Computed properties of Ti3VB4 (Pm)

The starting structure is that of TiB (Pnma), with 1/4 of the Ti replaced by V in one ordered arrangement.

We optimised the atoms and lattice with plane-wave PBE in VASP, keeping the symmetry. For comparison we relaxed it with the machine-learned potential PET-MAD-S 1.6.

Computing times, on virtual CPUs of a shared server
Method | k-points | One run
PBE (VASP) | 8×11×6 | not given
r2SCAN (GPAW) | 8×11×6 | 3.5 min on 8 CPUs
PET-MAD-S 1.6 | n/a | under 1 s on 1 CPU
One run is the wall time to compute the 8-atom cell from scratch, at fixed geometry with those k-points, plus any analysis of its bands, orbitals and charges, which differs between methods.

The density of states is a broadened average over interpolated bands, and can be 20% or more from the value at the Fermi level itself.

The crystal is monoclinic (Pm). Its primitive cell in extended XYZ format, in Å:
8
Lattice="0 4.5094 0 3.0234 0 0 0 0.0774 -6.0123" pbc="T T T"
B 1.512 4.078 -3.225
B 0 0.474 -2.849
B 0 1.905 -5.822
B 1.512 2.738 -0.156
Ti 1.512 1.752 -4.081
Ti 0 2.834 -1.947
Ti 1.512 0.55 -1.036
V 0 4.016 -4.934

Property | PBE | PET-MAD-S 1.6
Formation energy (eV/atom) | −0.833 | −0.912
Volume per atom (Å³) | 10.25 | 10.23
Bulk modulus (GPa) | n/a | 181
Density of states at E_F (states/eV per atom) | 0.49 | n/a
Highest phonon at Γ (cm⁻¹) | 786 | 733

It has no band gap in PBE, and the states at the Fermi level are mainly Ti d and V d.

At 0 K, PBE finds no imaginary vibration at the zone centre.